Relaxed structures: VSnS3Se

A uniaxial stress strained VSnS3Se along [001]. Positive strain is tensile. Indices refer to the conventional cell of the ordered crystal (P21/m). The atoms and the rest of the lattice relaxed, so that the only stress is the imposed one.

VSnS3Se (P21/m), -1.5% uniaxial strain along [001], spin-polarized, relaxed in PBE+D3(BJ):
{"group": "P2_1/m", "cell": {"a": 6.389, "b": 3.481, "c": 10.898, "beta": 91.61}, "sites": [["S", "2e", 0.104, 0.75, 0.3765], ["S", "2e", 0.3953, 0.75, 0.13], ["S", "2e", 0.4444, 0.75, 0.6129], ["Se", "2e", 0.059, 0.75, 0.8882], ["Sn", "2e", 0.2571, 0.25, 0.7398], ["V", "2e", 0.2529, 0.25, 0.2542]]}

VSnS3Se (P21/m), -0.75% uniaxial strain along [001], spin-polarized, relaxed in PBE+D3(BJ):
{"group": "P2_1/m", "cell": {"a": 6.381, "b": 3.476, "c": 10.981, "beta": 91.64}, "sites": [["S", "2e", 0.1038, 0.75, 0.3759], ["S", "2e", 0.3951, 0.75, 0.1308], ["S", "2e", 0.4443, 0.75, 0.6135], ["Se", "2e", 0.0595, 0.75, 0.8876], ["Sn", "2e", 0.2572, 0.25, 0.7397], ["V", "2e", 0.2526, 0.25, 0.2542]]}

VSnS3Se (P21/m), +0.75% uniaxial strain along [001], spin-polarized, relaxed in PBE+D3(BJ):
{"group": "P2_1/m", "cell": {"a": 6.368, "b": 3.467, "c": 11.147, "beta": 91.7}, "sites": [["S", "2e", 0.1036, 0.75, 0.3748], ["S", "2e", 0.3947, 0.75, 0.1323], ["S", "2e", 0.4442, 0.75, 0.6147], ["Se", "2e", 0.0604, 0.75, 0.8863], ["Sn", "2e", 0.2574, 0.25, 0.7396], ["V", "2e", 0.2521, 0.25, 0.2543]]}

VSnS3Se (P21/m), +1.5% uniaxial strain along [001], spin-polarized, relaxed in PBE+D3(BJ):
{"group": "P2_1/m", "cell": {"a": 6.362, "b": 3.462, "c": 11.23, "beta": 91.73}, "sites": [["S", "2e", 0.1034, 0.75, 0.3743], ["S", "2e", 0.3944, 0.75, 0.1331], ["S", "2e", 0.4442, 0.75, 0.6153], ["Se", "2e", 0.0607, 0.75, 0.8855], ["Sn", "2e", 0.2576, 0.25, 0.7397], ["V", "2e", 0.2519, 0.25, 0.2545]]}

VSnS3Se (P21/m), +1.5% uniaxial strain along [001], other dimensions held, spin-polarized, relaxed in PBE+D3(BJ):
{"group": "P2_1/m", "cell": {"a": 6.374, "b": 3.472, "c": 11.23, "beta": 91.7}, "sites": [["S", "2e", 0.1033, 0.75, 0.374], ["S", "2e", 0.3943, 0.75, 0.1334], ["S", "2e", 0.4441, 0.75, 0.6156], ["Se", "2e", 0.0604, 0.75, 0.8853], ["Sn", "2e", 0.2577, 0.25, 0.7399], ["V", "2e", 0.2519, 0.25, 0.2546]]}
